NbW3Mo (Fmm2)

The starting structure is that of W (Im-3m), with 1/5 of the W replaced by Nb and 1/5 of the W replaced by Mo in one ordered arrangement.

How was it computed?
We optimised the atoms and lattice with plane-wave r2SCAN in VASP, keeping the symmetry. For comparison we relaxed it with the machine-learned potential SevenNet-l3i5 and SOGGA (VASP).

Computing times, on virtual CPUs of a shared Intel Xeon server
Method | k-points | One run
r2SCAN (VASP) | 13×13×13 | 3.8 min on 4 CPUs
SOGGA (VASP) | 13×13×13 | 3.1 min on 2 CPUs
SevenNet-l3i5 | n/a | under 1 s on 1 CPU
One run is the wall time to compute the 5-atom cell from scratch, at fixed geometry with those k-points, plus any analysis of its bands, orbitals and charges, which differs between methods.

SOGGA is a GGA for solids, which keeps the gradient expansion to second order. The density of states is a broadened average over interpolated bands, and can be 20% or more from the value at the Fermi level itself.

Where are the atoms?
The crystal is orthorhombic (Fmm2). Its primitive cell in extended XYZ format, in Å:
5
Lattice="1.5919 2.2542 0 -1.5919 2.2542 0 1.5919 0 11.3158" pbc="T T T"
Nb 0 2.254 6.793
Mo 1.592 2.254 0.016
W 1.592 2.254 9.119
W 1.592 2.254 4.462
W 0 2.254 2.241

What does the calculation predict?
Method | Formation energy (eV/atom) | Volume per atom (Å³) | Bulk modulus (GPa) | Density of states at E_F (states/eV per atom)
r2SCAN | −0.041 | 16.24 | n/a | 0.41
SevenNet-l3i5 | −0.067 | 16.46 | 279 | n/a
SOGGA | −0.043 | 15.84 | n/a | 0.44

It has no band gap in r2SCAN.

What is known of its stability?
At 0 K, SevenNet-l3i5 finds no imaginary vibration in a supercell of 80 atoms.